Monoclinic Ga4AlAsPSb3 from first principles

This crystal was modelled from Ga4AlAs2Sb3 (Cm; itself made from GaSb by substitution) by replacing 50% of the As by P in an ordered pattern, then rearranging the As and P atoms into a pattern of space group Cm.

We optimised the atoms and lattice with plane-wave PBE in our DFT code, keeping the symmetry. We then ran the hybrid HSE06@PBE (GPAW) on the result. For comparison we relaxed it with the machine-learned potential PET-MAD-S 1.6+D3(BJ).

Computing times, on virtual CPUs of a shared Intel Xeon (Granite Rapids) server
Method | k-points | One run
PBE (our DFT code) | 7×7×3 | 3.4 min on 2 CPUs
r2SCAN (our DFT code) | 7×7×3 | 2.2 min on 2 CPUs
HSE06@PBE (GPAW) | 4×4×2 | not given
PET-MAD-S 1.6+D3(BJ) | n/a | under 1 s on 1 CPU
One run is the wall time to compute the 10-atom cell from scratch, at fixed geometry with those k-points, plus any analysis of its bands, orbitals and charges, which differs between methods.

The formation energy's elemental references include orthorhombic P.

data_Ga4AlAsPSb3
_symmetry_space_group_name_H-M 'Cm'
_symmetry_Int_Tables_number 8
_cell_length_a 13.98
_cell_length_b 4.228
_cell_length_c 10.357
_cell_angle_alpha 90
_cell_angle_beta 119.49
_cell_angle_gamma 90
loop_
_atom_site_label
_atom_site_fract_x
_atom_site_fract_y
_atom_site_fract_z
Al1 0.7997 0 0.216
Ga1 0.9908 0 0.0021
Ga2 0.5877 0 0.4206
Ga3 0.3662 0 0.5841
Ga4 0.1844 0 0.7798
As1 0.3888 0 0.3565
P1 0.1804 0 0.5459
Sb1 0.5933 0 0.1655
Sb2 0.9792 0 0.7381
Sb3 0.7848 0 0.9468

At 0 K, PET-MAD-S 1.6+D3(BJ) finds no imaginary vibration in a supercell of 40 atoms.

Method | Band gap (eV) | Formation energy (eV/atom) | Volume per atom (Å³) | Bulk modulus (GPa)
PBE | 0.18 | −0.231 | 26.64 | n/a
HSE06@PBE | 0.82 | n/a | n/a | n/a
PET-MAD-S 1.6+D3(BJ) | n/a | −0.296 | 25.35 | 60

The PBE gap is so narrow that the bands may be crossed or inverted.